Relaxed structures: Co2C

In Co2C, every Co atom was replaced by Mn, Ni, Ru or Ir. Each began in the structure of Co2C, and the atoms and the lattice relaxed within its symmetry.

Mn2C (Pnnm), spin-polarized, relaxed in r2SCAN+rVV10:
{"group": "Pnnm", "cell": {"a": 4.564, "b": 4.716, "c": 2.907}, "sites": [["C", "2a", 0, 0, 0], ["Mn", "4g", 0.2196, 0.8177, 0.5]]}

Ni2C (Pnnm), relaxed in r2SCAN:
{"group": "Pnnm", "cell": {"a": 4.107, "b": 4.701, "c": 2.901}, "sites": [["C", "2a", 0, 0, 0], ["Ni", "4g", 0.2257, 0.8278, 0.5]]}

Ni2C (Pnnm), relaxed in r2SCAN+rVV10:
{"group": "Pnnm", "cell": {"a": 4.081, "b": 4.697, "c": 2.896}, "sites": [["C", "2a", 0, 0, 0], ["Ni", "4g", 0.2278, 0.8288, 0.5]]}

Ni2C (Pnnm), relaxed in HISS:
{"group": "Pnnm", "cell": {"a": 4.247, "b": 4.576, "c": 2.833}, "sites": [["C", "2a", 0, 0, 0], ["Ni", "4g", 0.2041, 0.818, 0.5]]}

Ni2C (Pnnm), relaxed in HSE06:
{"group": "Pnnm", "cell": {"a": 4.179, "b": 4.652, "c": 2.861}, "sites": [["C", "2a", 0, 0, 0], ["Ni", "4g", 0.2143, 0.8232, 0.5]]}

Ru2C (Pnnm), relaxed in r2SCAN:
{"group": "Pnnm", "cell": {"a": 4.755, "b": 4.936, "c": 2.897}, "sites": [["C", "2a", 0, 0, 0], ["Ru", "4g", 0.1415, 0.7375, 0.5]]}

Ru2C (Pnnm), relaxed in PBEsol:
{"group": "Pnnm", "cell": {"a": 4.752, "b": 4.91, "c": 2.866}, "sites": [["C", "2a", 0, 0, 0], ["Ru", "4g", 0.1458, 0.7377, 0.5]]}

Ru2C (Pnnm), relaxed in r2SCAN+rVV10:
{"group": "Pnnm", "cell": {"a": 4.748, "b": 4.93, "c": 2.884}, "sites": [["C", "2a", 0, 0, 0], ["Ru", "4g", 0.1417, 0.7367, 0.5]]}

Ru2C (Pnnm), relaxed in HISS:
{"group": "Pnnm", "cell": {"a": 4.67, "b": 4.91, "c": 2.854}, "sites": [["C", "2a", 0, 0, 0], ["Ru", "4g", 0.1348, 0.7353, 0.5]]}

Ru2C (Pnnm), relaxed in HSE06:
{"group": "Pnnm", "cell": {"a": 4.696, "b": 4.918, "c": 2.873}, "sites": [["C", "2a", 0, 0, 0], ["Ru", "4g", 0.1353, 0.7358, 0.5]]}

Ir2C (Pnnm), relaxed in r2SCAN:
{"group": "Pnnm", "cell": {"a": 4.705, "b": 4.821, "c": 3.189}, "sites": [["C", "2a", 0, 0, 0], ["Ir", "4g", 0.1548, 0.7537, 0.5]]}

Ir2C (Pnnm), relaxed in PBEsol:
{"group": "Pnnm", "cell": {"a": 4.68, "b": 4.805, "c": 3.171}, "sites": [["C", "2a", 0, 0, 0], ["Ir", "4g", 0.1525, 0.7529, 0.5]]}

Ir2C (Pnnm), relaxed in r2SCAN+rVV10:
{"group": "Pnnm", "cell": {"a": 4.692, "b": 4.81, "c": 3.18}, "sites": [["C", "2a", 0, 0, 0], ["Ir", "4g", 0.1539, 0.753, 0.5]]}

Ir2C (Pnnm), relaxed in HISS:
{"group": "Pnnm", "cell": {"a": 4.676, "b": 4.786, "c": 3.137}, "sites": [["C", "2a", 0, 0, 0], ["Ir", "4g", 0.1646, 0.7566, 0.5]]}

Ir2C (Pnnm), relaxed in HSE06:
{"group": "Pnnm", "cell": {"a": 4.684, "b": 4.803, "c": 3.16}, "sites": [["C", "2a", 0, 0, 0], ["Ir", "4g", 0.1587, 0.7551, 0.5]]}

Ru2C (Pnnm), held on the lattice of Co2C, relaxed in r2SCAN:
{"group": "Pnnm", "cell": {"a": 4.32, "b": 4.321, "c": 2.852}, "sites": [["C", "2a", 0, 0, 0], ["Ru", "4g", 0.1399, 0.7428, 0.5]]}

Ru2C (Pnnm), held on the lattice of Co2C, relaxed in PBEsol:
{"group": "Pnnm", "cell": {"a": 4.3, "b": 4.313, "c": 2.841}, "sites": [["C", "2a", 0, 0, 0], ["Ru", "4g", 0.14, 0.7428, 0.5]]}

Ru2C (Pnnm), held on the lattice of Co2C, relaxed in r2SCAN+rVV10:
{"group": "Pnnm", "cell": {"a": 4.308, "b": 4.311, "c": 2.846}, "sites": [["C", "2a", 0, 0, 0], ["Ru", "4g", 0.1398, 0.7426, 0.5]]}

Ru2C (Pnnm), held on the lattice of Co2C, relaxed in HISS:
{"group": "Pnnm", "cell": {"a": 4.241, "b": 4.301, "c": 2.789}, "sites": [["C", "2a", 0, 0, 0], ["Ru", "4g", 0.1387, 0.7403, 0.5]]}

Ru2C (Pnnm), held on the lattice of Co2C, relaxed in HSE06:
{"group": "Pnnm", "cell": {"a": 4.271, "b": 4.316, "c": 2.814}, "sites": [["C", "2a", 0, 0, 0], ["Ru", "4g", 0.139, 0.7415, 0.5]]}
